Relaxed structures: H6CdI2C2N2O2

In H6CdI2C2N2O2, one C atom in 4 was replaced by Si, P or Ge. All runs used one cell of 30 atoms, in which the atoms and the lattice relaxed.

H6CdI2C2N2O2 (P-1), relaxed in r2SCAN+D3(BJ) (VASP):
{"group": "P-1", "cell": {"a": 4.182, "b": 7.483, "c": 8.226, "alpha": 63.21, "beta": 78.66, "gamma": 84.97}, "sites": [["C", "2i", 0.1755, 0.4686, 0.7278], ["Cd", "1a", 0, 0, 0], ["H", "2i", 0.138, 0.6594, 0.4589], ["H", "2i", 0.2704, 0.4632, 0.845], ["H", "2i", 0.33, 0.7538, 0.5753], ["I", "2i", 0.4201, 0.1257, 0.1865], ["N", "2i", 0.2224, 0.6379, 0.5752], ["O", "2i", 0.0347, 0.3191, 0.7421]]}

H6CdI2C2N2O2 (P-1), relaxed in rev-vdW-DF2 (VASP):
{"group": "P-1", "cell": {"a": 4.197, "b": 7.541, "c": 8.241, "alpha": 63.46, "beta": 78.5, "gamma": 84.74}, "sites": [["C", "2i", 0.1767, 0.4676, 0.7278], ["Cd", "1a", 0, 0, 0], ["H", "2i", 0.1363, 0.6603, 0.4597], ["H", "2i", 0.2747, 0.4596, 0.846], ["H", "2i", 0.333, 0.7517, 0.578], ["I", "2i", 0.4215, 0.1243, 0.1873], ["N", "2i", 0.2222, 0.6374, 0.577], ["O", "2i", 0.0338, 0.3204, 0.7402]]}

Si substituting for C in H6CdI2C2N2O2 (P-1), 1 in 4, relaxed in r2SCAN+D3(BJ) (VASP):
30
Lattice="-3.7236 -7.2879 0.2791 0.641 3.6239 -7.3847 8.5766 -0.2735 -0.0245" pbc="T T T"
Cd 5.601 -3.671 -7.031
H 6.137 -0.128 -6.66
H 1.55 0.85 -6.246
I -0.584 -2.221 -5.768
O 4.379 1.623 -5.788
Si 5.318 0.375 -5.554
I 3.704 -1.776 -5.543
O 0.721 2.52 -5.401
C 1.16 1.342 -5.349
H 1.576 -0.298 -4.256
N 1.193 0.635 -4.241
N 6.181 0.38 -4.111
H 0.1 -4.965 -3.889
H 6.833 -0.372 -3.931
H 4.733 -4.439 -3.622
H 5.669 0.607 -3.261
H 0.868 1.009 -3.346
H -0.675 -3.634 -3.066
N -0.25 -4.549 -3.013
N 4.206 -4.168 -2.785
H 3.575 -3.38 -2.841
C -0.128 -5.133 -1.834
O 0.436 -6.237 -1.656
C 4.252 -4.859 -1.67
I 1.74 -1.71 -1.553
O 4.999 -5.858 -1.493
I 6.447 -1.498 -1.066
H -0.566 -4.581 -0.992
H 3.584 -4.512 -0.873
Cd 3.937 -0.55 -0.127

Si substituting for C in H6CdI2C2N2O2 (P-1), 1 in 4, relaxed in rev-vdW-DF2 (VASP):
30
Lattice="-3.6689 -7.2524 0.2373 0.5688 3.5924 -7.4795 8.5726 -0.3327 0.0284" pbc="T T T"
Cd 5.564 -3.728 -7.115
H 6.127 -0.174 -6.708
H 1.54 0.831 -6.303
I -0.624 -2.227 -5.896
O 4.359 1.598 -5.808
I 3.636 -1.841 -5.643
Si 5.294 0.325 -5.594
O 0.612 2.47 -5.465
C 1.113 1.309 -5.404
H 1.612 -0.314 -4.294
N 1.169 0.604 -4.288
N 6.139 0.29 -4.128
H 0.154 -4.941 -3.953
H 6.769 -0.491 -3.94
H 4.673 -4.495 -3.681
H 0.824 0.975 -3.387
H 5.622 0.547 -3.276
N -0.215 -4.529 -3.07
H -0.7 -3.635 -3.135
H 3.522 -3.422 -2.87
N 4.167 -4.211 -2.822
C -0.074 -5.104 -1.882
O 0.549 -6.182 -1.691
C 4.26 -4.889 -1.694
O 5.028 -5.883 -1.529
I 1.771 -1.711 -1.538
I 6.46 -1.563 -1.072
H -0.556 -4.571 -1.039
H 3.609 -4.537 -0.872
Cd 3.97 -0.56 -0.095

P substituting for C in H6CdI2C2N2O2 (P-1), 1 in 4, spin-polarized, relaxed in r2SCAN+D3(BJ) (VASP):
30
Lattice="-3.6799 -7.5371 0.235 0.7255 3.668 -7.3795 8.3298 -0.2081 -0.1043" pbc="T T T"
Cd -2.924 -3.856 -7.138
H 5.81 0.237 -6.57
H 1.741 0.702 -6.274
I 3.307 -2.399 -5.866
I -0.855 -2.241 -5.875
O 4.759 2.231 -5.608
P 4.992 0.734 -5.528
O 0.73 2.288 -5.469
C 1.277 1.161 -5.392
H 1.793 -0.45 -4.295
N 1.354 0.461 -4.278
N 5.836 0.341 -4.179
H 6.2 -0.605 -4.125
H 4.441 -4.829 -3.835
H 0.274 -4.651 -3.814
H 0.922 0.785 -3.407
H 5.414 0.648 -3.298
N 4.006 -4.509 -2.964
H 3.509 -3.629 -2.962
N -0.187 -4.37 -2.944
H -0.711 -3.506 -2.935
O 4.7 -6.3 -1.753
C 4.091 -5.204 -1.85
C -0.077 -5.061 -1.828
O 0.579 -6.127 -1.72
I 2.097 -1.657 -1.396
I 6.268 -1.797 -1.336
H 3.578 -4.772 -0.982
H -0.617 -4.648 -0.966
Cd 0.481 -7.571 0.141

P substituting for C in H6CdI2C2N2O2 (P-1), 1 in 4, spin-polarized, relaxed in rev-vdW-DF2 (VASP):
30
Lattice="-3.6462 -7.5114 0.2743 0.6989 3.7015 -7.447 8.3589 -0.258 -0.0963" pbc="T T T"
Cd -2.917 -3.791 -7.172
H 6.003 0.31 -6.601
H 1.767 0.752 -6.321
I 3.322 -2.378 -5.888
I -0.848 -2.206 -5.883
P 5.049 0.693 -5.593
O 4.724 2.195 -5.647
O 0.695 2.312 -5.509
C 1.282 1.197 -5.432
H 1.849 -0.41 -4.328
N 1.379 0.496 -4.313
N 5.869 0.352 -4.186
H 6.248 -0.597 -4.099
H 4.47 -4.826 -3.829
H 0.279 -4.667 -3.817
H 0.937 0.813 -3.433
H 5.39 0.66 -3.321
H 3.482 -3.649 -2.951
N 4.022 -4.516 -2.95
N -0.191 -4.382 -2.94
H -0.739 -3.521 -2.941
C 4.123 -5.213 -1.832
C -0.076 -5.068 -1.815
O 4.779 -6.29 -1.733
O 0.608 -6.125 -1.698
I 2.093 -1.666 -1.412
I 6.293 -1.82 -1.349
H 3.58 -4.803 -0.96
H -0.635 -4.662 -0.951
Cd 0.513 -7.588 0.193

Ge substituting for C in H6CdI2C2N2O2 (P-1), 1 in 4, relaxed in r2SCAN+D3(BJ) (VASP):
30
Lattice="-3.8035 -7.4309 0.3682 0.7633 3.733 -7.3293 8.6007 -0.2006 -0.1223" pbc="T T T"
Cd 5.665 -3.638 -7.006
H 6.234 -0.049 -6.77
H 1.706 0.993 -6.22
O 4.437 1.832 -5.764
I -0.561 -2.203 -5.652
Ge 5.426 0.442 -5.588
I 3.75 -1.742 -5.517
O 0.863 2.646 -5.355
C 1.291 1.463 -5.323
H 1.655 -0.214 -4.266
N 1.281 0.724 -4.236
N 6.349 0.496 -4.044
H 6.882 -0.348 -3.86
H 0.119 -4.999 -3.808
H 4.801 -4.398 -3.576
H 0.92 1.07 -3.344
H 5.734 0.661 -3.247
N -0.225 -4.599 -2.914
H -0.611 -3.667 -2.937
H 3.544 -3.417 -2.85
N 4.208 -4.176 -2.77
C -0.149 -5.226 -1.755
C 4.169 -4.934 -1.699
O 0.357 -6.364 -1.605
I 1.72 -1.687 -1.598
O 4.939 -5.911 -1.501
I 6.446 -1.486 -1.081
H 3.412 -4.661 -0.955
H -0.572 -4.684 -0.899
Cd 3.918 -0.505 -0.175

Ge substituting for C in H6CdI2C2N2O2 (P-1), 1 in 4, relaxed in rev-vdW-DF2 (VASP):
30
Lattice="-3.6865 -7.2982 0.257 0.5988 3.6214 -7.4797 8.5853 -0.3202 0.0027" pbc="T T T"
Cd 5.583 -3.758 -7.137
H 6.177 -0.157 -6.825
H 1.611 0.875 -6.299
I -0.652 -2.214 -5.885
O 4.377 1.753 -5.793
I 3.619 -1.879 -5.657
Ge 5.349 0.331 -5.638
O 0.629 2.488 -5.472
C 1.155 1.338 -5.406
H 1.659 -0.285 -4.298
N 1.203 0.627 -4.294
N 6.256 0.332 -4.073
H 0.18 -4.936 -3.941
H 6.743 -0.547 -3.876
H 4.686 -4.511 -3.684
H 0.823 0.98 -3.4
H 5.649 0.56 -3.271
H -0.68 -3.645 -3.096
N -0.199 -4.542 -3.046
H 3.517 -3.451 -2.882
N 4.171 -4.233 -2.829
C -0.078 -5.136 -1.868
O 0.536 -6.224 -1.686
C 4.235 -4.932 -1.711
I 1.777 -1.711 -1.553
O 5.005 -5.923 -1.54
I 6.463 -1.584 -1.094
H -0.564 -4.616 -1.021
H 3.558 -4.598 -0.902
Cd 3.97 -0.52 -0.117
